Relaxed structures: MgPt2Ga

In MgPt2Ga, every Ga atom was replaced by Al, Si or In. Each began in the structure of MgPt2Ga, and the atoms and the lattice relaxed within its symmetry.

MgPt2Ga (I4/mmm), relaxed in TPSS (VASP):
{"group": "I4/mmm", "cell": {"a": 4.069, "c": 7.288}, "sites": [["Ga", "2b", 0, 0, 0.5], ["Mg", "2a", 0, 0, 0], ["Pt", "4d", 0, 0.5, 0.25]]}

MgPt2Ga (I4/mmm), relaxed in SCAN+rVV10 (VASP):
{"group": "I4/mmm", "cell": {"a": 3.986, "c": 7.229}, "sites": [["Ga", "2b", 0, 0, 0.5], ["Mg", "2a", 0, 0, 0], ["Pt", "4d", 0, 0.5, 0.25]]}

MgPt2Al (I4/mmm), relaxed in TPSS (VASP):
{"group": "I4/mmm", "cell": {"a": 4.108, "c": 7.076}, "sites": [["Al", "2b", 0, 0, 0.5], ["Mg", "2a", 0, 0, 0], ["Pt", "4d", 0, 0.5, 0.25]]}

MgPt2Al (I4/mmm), relaxed in SCAN+rVV10 (VASP):
{"group": "I4/mmm", "cell": {"a": 4.027, "c": 6.995}, "sites": [["Al", "2b", 0, 0, 0.5], ["Mg", "2a", 0, 0, 0], ["Pt", "4d", 0, 0.5, 0.25]]}

MgPt2Si (I4/mmm), unstable to distortion according to a learned potential, relaxed in PBEsol (our DFT code):
{"group": "I4/mmm", "cell": {"a": 4.018, "c": 7.166}, "sites": [["Mg", "2a", 0, 0, 0], ["Pt", "4d", 0, 0.5, 0.25], ["Si", "2b", 0, 0, 0.5]]}

MgPt2Si (I4/mmm), unstable to distortion according to a learned potential, relaxed in TPSS (VASP):
{"group": "I4/mmm", "cell": {"a": 4.069, "c": 7.105}, "sites": [["Mg", "2a", 0, 0, 0], ["Pt", "4d", 0, 0.5, 0.25], ["Si", "2b", 0, 0, 0.5]]}

MgPt2Si (I4/mmm), unstable to distortion according to a learned potential, relaxed in SCAN+rVV10 (VASP):
{"group": "I4/mmm", "cell": {"a": 3.94, "c": 7.206}, "sites": [["Mg", "2a", 0, 0, 0], ["Pt", "4d", 0, 0.5, 0.25], ["Si", "2b", 0, 0, 0.5]]}

MgPt2Si (I4/mmm), unstable to distortion according to a learned potential, relaxed in HSE06 (our DFT code):
{"group": "I4/mmm", "cell": {"a": 3.994, "c": 7.264}, "sites": [["Mg", "2a", 0, 0, 0], ["Pt", "4d", 0, 0.5, 0.25], ["Si", "2b", 0, 0, 0.5]]}

MgPt2In (I4/mmm), relaxed in TPSS (VASP):
{"group": "I4/mmm", "cell": {"a": 4.188, "c": 7.583}, "sites": [["In", "2b", 0, 0, 0.5], ["Mg", "2a", 0, 0, 0], ["Pt", "4d", 0, 0.5, 0.25]]}

MgPt2In (I4/mmm), relaxed in SCAN+rVV10 (VASP):
{"group": "I4/mmm", "cell": {"a": 4.109, "c": 7.525}, "sites": [["In", "2b", 0, 0, 0.5], ["Mg", "2a", 0, 0, 0], ["Pt", "4d", 0, 0.5, 0.25]]}

MgPt2In (I4/mmm), relaxed in HSE06 (our DFT code):
{"group": "I4/mmm", "cell": {"a": 4.186, "c": 7.514}, "sites": [["In", "2b", 0, 0, 0.5], ["Mg", "2a", 0, 0, 0], ["Pt", "4d", 0, 0.5, 0.25]]}

MgPt2Si (I4/mmm), held on the lattice of MgPt2Ga, relaxed in r2SCAN (our DFT code):
{"group": "I4/mmm", "cell": {"a": 4.056, "c": 7.26}, "sites": [["Mg", "2a", 0, 0, 0], ["Pt", "4d", 0, 0.5, 0.25], ["Si", "2b", 0, 0, 0.5]]}

MgPt2Si (I4/mmm), held on the lattice of MgPt2Ga, relaxed in PBEsol (our DFT code):
{"group": "I4/mmm", "cell": {"a": 4.036, "c": 7.262}, "sites": [["Mg", "2a", 0, 0, 0], ["Pt", "4d", 0, 0.5, 0.25], ["Si", "2b", 0, 0, 0.5]]}

MgPt2Si (I4/mmm), held on the lattice of MgPt2Ga, relaxed in TPSS (VASP):
{"group": "I4/mmm", "cell": {"a": 4.069, "c": 7.288}, "sites": [["Mg", "2a", 0, 0, 0], ["Pt", "4d", 0, 0.5, 0.25], ["Si", "2b", 0, 0, 0.5]]}

MgPt2Si (I4/mmm), held on the lattice of MgPt2Ga, relaxed in SCAN+rVV10 (VASP):
{"group": "I4/mmm", "cell": {"a": 3.986, "c": 7.23}, "sites": [["Mg", "2a", 0, 0, 0], ["Pt", "4d", 0, 0.5, 0.25], ["Si", "2b", 0, 0, 0.5]]}

MgPt2Si (I4/mmm), held on the lattice of MgPt2Ga, relaxed in HSE06 (our DFT code):
{"group": "I4/mmm", "cell": {"a": 4.059, "c": 7.245}, "sites": [["Mg", "2a", 0, 0, 0], ["Pt", "4d", 0, 0.5, 0.25], ["Si", "2b", 0, 0, 0.5]]}
